Trigonal Rh4Pd3PtO8 from first principles

This crystal was derived from RhPdO2 (R-3m) by replacing 25% of the Pd by Pt in an ordered pattern.

The geometry is from r2SCAN (VASP, 520 eV cutoff) under symmetry constraints. Values from PBEsol (VASP) and the machine-learned potential MACE-MPA-0 follow a separate relaxation.

Computing times, on virtual CPUs of a shared AMD EPYC server
Method | k-points | One run
r2SCAN (VASP) | 7×7×7 | 3.7 min on 8 CPUs
PBEsol (VASP) | 7×7×7 | 3.5 min on 4 CPUs
MACE-MPA-0 | n/a | under 1 s on 1 CPU
One run is the wall time to compute the 16-atom cell from scratch, at fixed geometry with those k-points, plus any analysis of its bands, orbitals and charges, which differs between methods.

The density of states is a broadened average over interpolated bands, and can be 20% or more from the value at the Fermi level itself.

The crystal is trigonal, R-3m (No. 166, hexagonal axes), with a = 6.063 Å, c = 18.150 Å. Its sites are O 6c (0, 0, 0.1097), 18h (1/2, 0, 0.1102); Rh 9d (0, 1/2, 1/2), 3b (0, 0, 1/2); Pt 3a (0, 0, 0); Pd 9e (0, 1/2, 0).

Property | r2SCAN | PBEsol | MACE-MPA-0
Formation energy (eV/atom) | −0.762 | −0.633 | −0.619
Volume per atom (Å³) | 12.04 | 11.77 | 12.57
Bulk modulus (GPa) | n/a | n/a | 129
Density of states within 0.4 eV of E_F (states/eV per atom) | 0.18 | 0.26 | n/a

It has no band gap in r2SCAN.

At 0 K, MACE-MPA-0 finds no imaginary vibration in a supercell of 64 atoms.